Relaxed structures: InAlN2

In strained InAlN2, one In atom in 9 was replaced by Si, Ge or Cd. All runs used one cell of 36 atoms, in which the atoms and the lattice normal to the strained plane relaxed.

InAlN2 (P3m1), under +1.5% of biaxial strain in the (0001) plane (on the ordered crystal's own axes), relaxed in r2SCAN+rVV10:
{"group": "P3m1", "cell": {"a": 3.386, "c": 5.363}, "sites": [["Al", "1a", 0, 0, 0.5032], ["In", "1c", "2/3", "1/3", 0.9992], ["N", "1a", 0, 0, 0.8506], ["N", "1c", "2/3", "1/3", 0.407]]}

Si substituting for In in InAlN2 (P3m1), under +1.5% of biaxial strain in the (0001) plane (on the ordered crystal's own axes), 1 in 9, relaxed in PBE:
{"group": "R3m", "cell": {"a": 10.159, "c": 16.116}, "sites": [["Al", "9b", 0.1077, 0.2154, 0.3923], ["Al", "9b", 0.1094, 0.5547, 0.3858], ["Al", "9b", 0.1104, 0.5552, 0.7239], ["In", "3a", 0, 0, 0.2215], ["In", "3a", 0, 0, 0.8907], ["In", "18c", 0.001, 0.3316, 0.5556], ["N", "3a", 0, 0, 0.0262], ["N", "3a", 0, 0, 0.3571], ["N", "3a", 0, 0, 0.6687], ["N", "9b", 0.0943, 0.1885, 0.5127], ["N", "9b", 0.1096, 0.5548, 0.8396], ["N", "9b", 0.11, 0.22, 0.8358], ["N", "18c", 0.0008, 0.3312, 0.3597], ["Si", "3a", 0, 0, 0.5537]]}

Si substituting for In in InAlN2 (P3m1), under +1.5% of biaxial strain in the (0001) plane (on the ordered crystal's own axes), 1 in 9, relaxed in r2SCAN+rVV10:
{"group": "R3m", "cell": {"a": 10.159, "c": 15.837}, "sites": [["Al", "9b", 0.1074, 0.2149, 0.3918], ["Al", "9b", 0.1093, 0.5546, 0.3859], ["Al", "9b", 0.1102, 0.5551, 0.7237], ["In", "3a", 0, 0, 0.2201], ["In", "3a", 0, 0, 0.8902], ["In", "18c", 0.0013, 0.3313, 0.5546], ["N", "3a", 0, 0, 0.0268], ["N", "3a", 0, 0, 0.3568], ["N", "3a", 0, 0, 0.6696], ["N", "9b", 0.094, 0.1881, 0.5131], ["N", "9b", 0.1093, 0.5546, 0.8404], ["N", "9b", 0.11, 0.2201, 0.8368], ["N", "18c", 0.0009, 0.3312, 0.36], ["Si", "3a", 0, 0, 0.5539]]}

Ge substituting for In in InAlN2 (P3m1), under +1.5% of biaxial strain in the (0001) plane (on the ordered crystal's own axes), 1 in 9, relaxed in PBE:
{"group": "R3m", "cell": {"a": 10.159, "c": 16.235}, "sites": [["Al", "9b", 0.1087, 0.5543, 0.3872], ["Al", "9b", 0.1088, 0.2176, 0.3911], ["Al", "9b", 0.1107, 0.5554, 0.724], ["Ge", "3a", 0, 0, 0.5538], ["In", "3a", 0, 0, 0.222], ["In", "3a", 0, 0, 0.8907], ["In", "18c", 0.0004, 0.3342, 0.2227], ["N", "3a", 0, 0, 0.0258], ["N", "3a", 0, 0, 0.3575], ["N", "3a", 0, 0, 0.6757], ["N", "9b", 0.0999, 0.1998, 0.5101], ["N", "9b", 0.11, 0.555, 0.8392], ["N", "9b", 0.1101, 0.2202, 0.8362], ["N", "18c", 0.0005, 0.3318, 0.3591]]}

Ge substituting for In in InAlN2 (P3m1), under +1.5% of biaxial strain in the (0001) plane (on the ordered crystal's own axes), 1 in 9, relaxed in r2SCAN+rVV10:
{"group": "R3m", "cell": {"a": 10.159, "c": 15.951}, "sites": [["Al", "9b", 0.1086, 0.5543, 0.3871], ["Al", "9b", 0.1086, 0.2172, 0.3908], ["Al", "9b", 0.1106, 0.5553, 0.7238], ["Ge", "3a", 0, 0, 0.5539], ["In", "3a", 0, 0, 0.2208], ["In", "3a", 0, 0, 0.8902], ["In", "18c", 0.0006, 0.3347, 0.2218], ["N", "3a", 0, 0, 0.0263], ["N", "3a", 0, 0, 0.3574], ["N", "3a", 0, 0, 0.6759], ["N", "9b", 0.0994, 0.1988, 0.5108], ["N", "9b", 0.1098, 0.5549, 0.84], ["N", "9b", 0.1101, 0.2202, 0.8371], ["N", "18c", 0.0006, 0.3318, 0.3594]]}

Cd substituting for In in InAlN2 (P3m1), under +1.5% of biaxial strain in the (0001) plane (on the ordered crystal's own axes), 1 in 9, spin-polarized, relaxed in PBE:
{"group": "R3m", "cell": {"a": 10.159, "c": 16.445}, "sites": [["Al", "9b", 0.1101, 0.2202, 0.7242], ["Al", "9b", 0.111, 0.5555, 0.056], ["Al", "9b", 0.1111, 0.5555, 0.7228], ["Cd", "3a", 0, 0, 0.5607], ["In", "3a", 0, 0, 0.2222], ["In", "3a", 0, 0, 0.8888], ["In", "18c", 0.002, 0.3348, 0.2232], ["N", "3a", 0, 0, 0.0237], ["N", "3a", 0, 0, 0.3564], ["N", "3a", 0, 0, 0.6973], ["N", "9b", 0.1068, 0.5534, 0.1696], ["N", "9b", 0.1093, 0.5547, 0.506], ["N", "9b", 0.111, 0.5555, 0.8376], ["N", "18c", 0, 0.3337, 0.3572]]}

Cd substituting for In in InAlN2 (P3m1), under +1.5% of biaxial strain in the (0001) plane (on the ordered crystal's own axes), 1 in 9, spin-polarized, relaxed in r2SCAN+rVV10:
{"group": "R3m", "cell": {"a": 10.159, "c": 16.171}, "sites": [["Al", "9b", 0.1101, 0.2202, 0.724], ["Al", "9b", 0.1111, 0.2222, 0.056], ["Al", "9b", 0.1111, 0.2222, 0.3891], ["Cd", "3a", 0, 0, 0.5599], ["In", "3a", 0, 0, 0.2214], ["In", "3a", 0, 0, 0.8878], ["In", "18c", 0.0019, 0.3344, 0.2225], ["N", "3a", 0, 0, 0.0238], ["N", "3a", 0, 0, 0.3566], ["N", "3a", 0, 0, 0.6976], ["N", "9b", 0.1064, 0.5532, 0.1703], ["N", "9b", 0.1093, 0.5547, 0.5067], ["N", "9b", 0.1111, 0.2222, 0.1716], ["N", "18c", 0.0001, 0.3337, 0.3574]]}
